AuGaGeTeSe3 (P1)

This crystal was modelled from AuGaGeSe4 (I-4; itself made from CuAlGeSe4 by substitution) by replacing 25% of the Se by Te in an ordered pattern.

Structure relaxed by PBE in a DFT program. Relaxed separately: the machine-learned potential MACE-MPA-0.

Computing times, on virtual CPUs of a shared Intel Xeon (Granite Rapids) server
Method | k-points | One run
PBE | 6×6×6 | 3 min on 2 CPUs
MACE-MPA-0 | n/a | under 1 s on 1 CPU
One run is the wall time to compute the 7-atom cell from scratch, at fixed geometry with those k-points, plus any analysis of its bands, orbitals and charges, which differs between methods.

Spin-orbit coupling is left out of the properties listed below, though the crystal holds Te.

Method | Band gap (eV) | Formation energy (eV/atom) | Volume per atom (Å³) | Bulk modulus (GPa)
PBE | 0.41 | −0.278 | 27.51 | n/a
MACE-MPA-0 | n/a | −0.289 | 27.51 | 29

In PBE the gap is direct.

At 0 K, MACE-MPA-0 finds no imaginary vibration in a supercell of 56 atoms. Its PBE energy of mixing from AuGaGeSe4 and AuGaGeTe4 in the I-4 structure is +4 meV/atom.

The crystal is triclinic (P1). Its primitive cell in extended XYZ format, in Å:
7
Lattice="5.552 -2.9817 -2.9258 5.5976 2.8946 3.0982 -5.5055 -2.8232 2.8546" pbc="T T T"
Ga 2.801 0.03 2.947
Ge 0.084 -2.844 2.959
Te 3.936 -1.608 -1.22
Se -1.319 -1.394 4.315
Se 1.548 -1.55 1.508
Se 7.113 -1.357 1.467
Au 0.074 -5.755 -0.032

Ga has 3 Se at 2.47 to 2.48 and 1 Te at 2.67 Å; Ge has 3 Se at 2.43 to 2.44 and 1 Te at 2.65 Å.